Relaxed structures: BN

In BN, every N atom was replaced by P, As or Sb. Each began in the structure of BN, and the atoms and the lattice relaxed within its symmetry.

BAs (P3m1), relaxed in rev-vdW-DF2 (VASP):
{"group": "P3m1", "cell": {"a": 3.388, "c": 7.364}, "sites": [["As", "1b", "1/3", "2/3", 0.5015], ["As", "1c", "2/3", "1/3", 0.0027], ["B", "1a", 0, 0, 0.0007], ["B", "1c", "2/3", "1/3", 0.495]]}

BAs (P3m1), relaxed in r2SCAN+rVV10 (VASP):
{"group": "P3m1", "cell": {"a": 3.367, "c": 7.555}, "sites": [["As", "1b", "1/3", "2/3", 0.5001], ["As", "1c", "2/3", "1/3", 0.9999], ["B", "1a", 0, 0, 0], ["B", "1c", "2/3", "1/3", 0.5]]}

BSb (P3m1), unstable to distortion according to a learned potential, relaxed in rev-vdW-DF2 (VASP):
{"group": "P3m1", "cell": {"a": 3.681, "c": 6.226}, "sites": [["B", "1a", 0, 0, 0.9455], ["B", "1c", "2/3", "1/3", 0.4305], ["Sb", "1b", "1/3", "2/3", 0.5618], ["Sb", "1c", "2/3", "1/3", 0.0622]]}

BSb (P3m1), unstable to distortion according to a learned potential, relaxed in LDA (GPAW):
{"group": "P3m1", "cell": {"a": 3.608, "c": 6.089}, "sites": [["B", "1a", 0, 0, 0.9424], ["B", "1c", "2/3", "1/3", 0.4319], ["Sb", "1b", "1/3", "2/3", 0.5632], ["Sb", "1c", "2/3", "1/3", 0.0625]]}

BSb (P3m1), unstable to distortion according to a learned potential, relaxed in r2SCAN+rVV10 (VASP):
{"group": "P3m1", "cell": {"a": 3.673, "c": 6.236}, "sites": [["B", "1a", 0, 0, 0.9506], ["B", "1c", "2/3", "1/3", 0.4296], ["Sb", "1b", "1/3", "2/3", 0.5578], ["Sb", "1c", "2/3", "1/3", 0.062]]}
